Ti6PdSn (P3)

This crystal was derived from Ti6PdSn (Pm-3) by rearranging the Pd and Sn atoms into a pattern of space group P3.

Method
We optimised the atoms and lattice with plane-wave r2SCAN in our DFT code, keeping the symmetry. We then ran the hybrid HSEsol (our DFT code) on the result. For comparison we relaxed it with PBEsol (our DFT code) and the machine-learned potential PET-OMat-S.

Computing times, on virtual CPUs of a shared AMD EPYC server
Method | k-points | One run
r2SCAN (our DFT code) | 5×5×4 | 2.2 min on 2 CPUs
r2SCAN (GPAW) | 5×5×4 | not given
PBEsol (our DFT code) | 5×5×4 | 2 min on 1 CPU
r2SCAN+D3(BJ) (our DFT code) | 5×5×4 | 2.7 min on 2 CPUs
HSE06 (our DFT code) | 5×5×4 | 1.7 min on 16 CPUs
HSEsol (our DFT code) | 5×5×4 | 1.8 min on 16 CPUs
PET-OMat-S | n/a | under 1 s on 1 CPU
One run is the wall time to compute the 24-atom cell from scratch, at fixed geometry with those k-points, plus any analysis of its bands, orbitals and charges, which differs between methods.

HSEsol tends to make a metal's bands too wide and its moments too large, so a GGA is often nearer to measurement. HSEsol is HSE06's screened hybrid on PBEsol in place of PBE. The density of states is a broadened average over interpolated bands, and can be 20% or more from the value at the Fermi level itself.

Properties
Formation energy (eV/atom): r2SCAN gives −0.356, PBEsol gives −0.387, PET-OMat-S gives −0.338
Volume per atom (Å³): r2SCAN gives 16.91, PBEsol gives 16.42, PET-OMat-S gives 17.09
Bulk modulus (GPa): PET-OMat-S gives 121
Density of states within 0.4 eV of E_F (states/eV per atom): r2SCAN gives 1.08, HSEsol gives 0.65, PBEsol gives 1.15

It has no band gap in r2SCAN, and the states at the Fermi level are mainly Ti d. It has none in HSEsol either.

Stability
At 0 K, PET-OMat-S finds no imaginary vibration at the zone centre.

Structure
Trigonal, P3 (No. 143), with a = 7.269 Å, c = 8.868 Å
Ti 3d (0.4214, 0.0923, 0.084), 3d (0.0690, 0.4135, 0.414), 3d (0.2556, 0.0081, 0.763), 3d (0.3318, 0.4035, 0.919), 3d (0.2499, 0.2465, 0.250), 3d (0.4287, 0.3329, 0.587)
Pd 1a (0, 0, 0.005), 1c (2/3, 1/3, 0.333), 1c (2/3, 1/3, 0.837)
Sn 1b (1/3, 2/3, 0.668), 1b (1/3, 2/3, 0.166), 1a (0, 0, 0.507)